Relaxed structures: MgFe2O4

One point defect at a time was put into MgFe2O4: Fe-on-Mg antisite; Mg-on-Fe antisite. The perfect cell has 28 atoms. Its lattice was held, and the atoms relaxed.

MgFe2O4 (I41/amd), spin-polarized, relaxed in PBEsol (GPAW):
{"group": "I4_1/amd", "origin": 2, "cell": {"a": 5.908, "c": 8.591}, "sites": [["Fe", "8d", 0, 0, 0.5], ["Mg", "4a", 0, 0.25, 0.875], ["O", "16h", 0, 0.0213, 0.2612]]}

A neutral Fe-on-Mg antisite in MgFe2O4 (I41/amd), 28-atom cell, spin-polarized, relaxed in PBEsol (GPAW):
28
Lattice="0 4.1777 -4.1777 0 4.1777 4.1777 8.5906 0 0" pbc="T T T"
O 0.966 3.211 -3.211
O 5.46 3.098 -3.098
Fe 7.497 3.131 -3.131
Mg 2.16 2.089 -2.089
O 5.46 1.08 -1.08
O 7.387 3.057 -1.121
O 1.231 5.31 -1.132
O 0.966 0.967 -0.967
Fe 7.497 1.047 -1.047
O 3.334 3.213 -0.964
Fe 5.365 3.152 -1.026
O 5.244 5.147 -0.969
Fe 3.223 5.224 -1.046
Fe 4.27 0 0
Mg 0.019 4.178 0
Fe 1.009 1.044 1.044
O 7.612 0.97 0.97
Fe 3.223 3.131 1.046
O 5.244 3.208 0.969
O 3.334 5.142 0.964
Fe 5.365 5.203 1.026
O 3.229 1.1 1.1
O 1.231 3.046 1.132
O 7.387 5.298 1.121
Mg 6.408 2.089 2.089
Fe 1.009 3.134 3.134
O 3.229 3.078 3.078
O 7.612 3.207 3.207

A neutral Mg-on-Fe antisite in MgFe2O4 (I41/amd), 28-atom cell, spin-polarized, relaxed in PBEsol (GPAW):
{"group": "P2/m", "cell": {"a": 5.908, "b": 5.908, "c": 8.591, "beta": 90.0}, "sites": [["Fe", "1d", 0.5, 0, 0], ["Fe", "1f", 0, 0.5, 0.5], ["Fe", "1h", 0.5, 0.5, 0.5], ["Fe", "4o", 0.2489, 0.2481, 0.2493], ["Mg", "1a", 0, 0, 0], ["Mg", "2m", 0.2429, 0, 0.6228], ["Mg", "2n", 0.2613, 0.5, 0.8775], ["O", "2m", 0.0241, 0, 0.2408], ["O", "2m", 0.479, 0, 0.2502], ["O", "2n", 0.02, 0.5, 0.2522], ["O", "2n", 0.474, 0.5, 0.265], ["O", "4o", 0.2396, 0.2757, 0.4885], ["O", "4o", 0.2715, 0.2235, 0.0114]]}
